Relaxed structures: HfTiSi2

Films of HfTiSi2 with (010) faces were cut to different thicknesses. Each has the bulk's composition, and bare surfaces. Indices refer to the conventional cell of the ordered crystal (P21/m). The in-plane lattice was held at the bulk's, and all atoms relaxed.

The (010) surface of HfTiSi2 (P21/m), 3.7 Å film, relaxed in r2SCAN (VASP):
8
Lattice="6.7188 0.0059 0 -0.0873 5.1183 0 0 0 14.8424" pbc="T T F"
Si 6.375 3.058 6.356
Si 3.118 4.597 6.355
Hf 2.12 1.952 6.581
Ti 5.53 0.609 6.83
Ti 1.102 4.515 8.013
Hf 4.512 3.172 8.262
Si 3.514 0.527 8.488
Si 0.256 2.066 8.486

The (010) surface of HfTiSi2 (P21/m), 5.5 Å film, relaxed in r2SCAN (VASP):
12
Lattice="6.7188 0.0059 0 -0.0873 5.1183 0 0 0 16.6847" pbc="T T F"
Si 6.394 3.122 6.382
Si 3.022 4.584 6.371
Hf 2.131 1.997 6.601
Ti 5.52 0.559 6.726
Si 3.603 0.697 8.342
Si 0.221 1.851 8.342
Hf 4.499 3.206 8.342
Ti 1.097 4.518 8.342
Ti 5.52 0.559 9.959
Hf 2.131 1.997 10.084
Si 6.394 3.122 10.303
Si 3.022 4.584 10.314

The (010) surface of HfTiSi2 (P21/m), 7.4 Å film, relaxed in r2SCAN (VASP):
16
Lattice="6.7188 0.0059 0 -0.0873 5.1183 0 0 0 18.5271" pbc="T T F"
Si 6.433 3.081 6.406
Si 3.055 4.588 6.395
Hf 2.158 1.977 6.622
Ti 5.562 0.55 6.725
Hf 4.513 3.208 8.293
Ti 1.13 4.486 8.275
Si 3.662 0.701 8.358
Si 0.23 1.807 8.37
Hf 2.118 1.916 10.234
Si 6.401 3.317 10.157
Si 2.969 4.423 10.169
Ti 5.502 0.639 10.252
Ti 1.07 4.574 11.802
Hf 4.474 3.148 11.905
Si 3.577 0.536 12.132
Si 0.198 2.044 12.121
